Relaxed structures: ZrMoS4

In ZrMoS4, one S atom in 16 (next to 3 Zr) was replaced by Cl or As. All runs used one cell of 24 atoms, in which the atoms and the lattice relaxed.

Cl substituting for S (next to 3 Zr) in ZrMoS4 (P-6m2), 1 in 16, relaxed in PBE+D3(BJ) (VASP):
{"group": "P3m1", "cell": {"a": 6.656, "c": 12.097}, "sites": [["Cl", "1a", 0, 0, 0.3602], ["Mo", "1a", 0, 0, 0.9995], ["Mo", "3d", 0.0002, 0.5001, 0.9989], ["S", "1a", 0, 0, 0.6331], ["S", "1b", "1/3", "2/3", 0.1238], ["S", "1b", "1/3", "2/3", 0.8743], ["S", "3d", 0.0006, 0.5003, 0.6369], ["S", "3d", 0.3326, 0.1663, 0.8744], ["S", "3d", 0.3342, 0.1671, 0.1237], ["S", "3d", 0.5015, 0.0029, 0.3657], ["Zr", "1b", "1/3", "2/3", 0.4976], ["Zr", "3d", 0.3389, 0.1695, 0.5042]]}

As substituting for S (next to 3 Zr) in ZrMoS4 (P-6m2), 1 in 16, relaxed in PBE+D3(BJ) (VASP):
{"group": "P3m1", "cell": {"a": 6.629, "c": 12.171}, "sites": [["As", "1a", 0, 0, 0.3459], ["Mo", "1a", 0, 0, 0.9987], ["Mo", "3d", 0.0002, 0.5001, 0.9993], ["S", "1a", 0, 0, 0.6413], ["S", "1b", "1/3", "2/3", 0.1237], ["S", "1b", "1/3", "2/3", 0.8753], ["S", "3d", 0.0078, 0.5039, 0.6369], ["S", "3d", 0.3324, 0.1662, 0.1233], ["S", "3d", 0.3336, 0.1668, 0.8749], ["S", "3d", 0.5034, 0.0068, 0.3647], ["Zr", "1b", "1/3", "2/3", 0.4876], ["Zr", "3d", 0.3343, 0.1672, 0.51]]}

As substituting for S (next to 3 Zr) in ZrMoS4 (P-6m2), 1 in 16, relaxed in r2SCAN+rVV10 (VASP):
{"group": "P3m1", "cell": {"a": 6.712, "c": 12.432}, "sites": [["As", "1a", 0, 0, 0.3538], ["Mo", "1a", 0, 0, 0.999], ["Mo", "3d", 0.0001, 0.5, 0.9993], ["S", "1a", 0, 0, 0.637], ["S", "1b", "1/3", "2/3", 0.1201], ["S", "1b", "1/3", "2/3", 0.8789], ["S", "3d", 0.0076, 0.5038, 0.6323], ["S", "3d", 0.3327, 0.1664, 0.1197], ["S", "3d", 0.3335, 0.1668, 0.8786], ["S", "3d", 0.5032, 0.0063, 0.3694], ["Zr", "1b", "1/3", "2/3", 0.4881], ["Zr", "3d", 0.3334, 0.1667, 0.5085]]}
